Crystal record: Cu2MnSnSe2S2 (P-421m)

This crystal was built from Cu2MnSnS4 (I-42m) by making a 2 + 2 superlattice of S and Se (001) planes.

How was it computed?
PBE: plane-wave DFT (VASP), gave the structure
PET-OMat-S: machine-learned potential, relaxed for itself

Computing times, on virtual CPUs of a shared server
Method | k-points | One run
PBE (VASP) | 6×6×3 | 2.3 min on 16 CPUs
PET-OMat-S | n/a | under 1 s on 1 CPU
One run is the wall time to compute the 16-atom cell from scratch, at fixed geometry with those k-points, plus any analysis of its bands, orbitals and charges, which differs between methods.

The density of states is a broadened average over interpolated bands, and can be 20% or more from the value at the Fermi level itself. The formation energy's elemental references include antiferromagnetic fcc Mn and the S8 molecule. Bulk Cu2MnSnSe2S2 (2 + 2 superlattice) was computed with parallel spins. At its relaxed geometry under PBE, one antiparallel start ends within 15 meV per magnetic atom, so the true order is left open.

What does the calculation predict?
Property | PBE | PET-OMat-S
Formation energy (eV/atom) | −0.366 | −0.374
Spin moment per atom (μB) | 0.61 | n/a
Volume per atom (Å³) | 22.38 | 22.29
Bulk modulus (GPa) | n/a | 59
Density of states within 0.4 eV of E_F (states/eV per atom) | 0.20 | n/a

It has no band gap in PBE.

What is known of its stability?
At 0 K, PET-OMat-S finds no imaginary vibration in a supercell of 64 atoms.

Where are the atoms?
data_Cu2MnSnSe2S2
_symmetry_space_group_name_H-M 'P-421m'
_symmetry_Int_Tables_number 113
_cell_length_a 5.654
_cell_length_b 5.654
_cell_length_c 11.202
_cell_angle_alpha 90
_cell_angle_beta 90
_cell_angle_gamma 90
loop_
_atom_site_label
_atom_site_fract_x
_atom_site_fract_y
_atom_site_fract_z
Se1 0.2646 0.2354 0.6218
S1 0.2489 0.2511 0.1082
Mn1 0 0.5 0.2268
Cu1 0 0 0.5
Cu2 0 0 0
Sn1 0.5 0 0.2412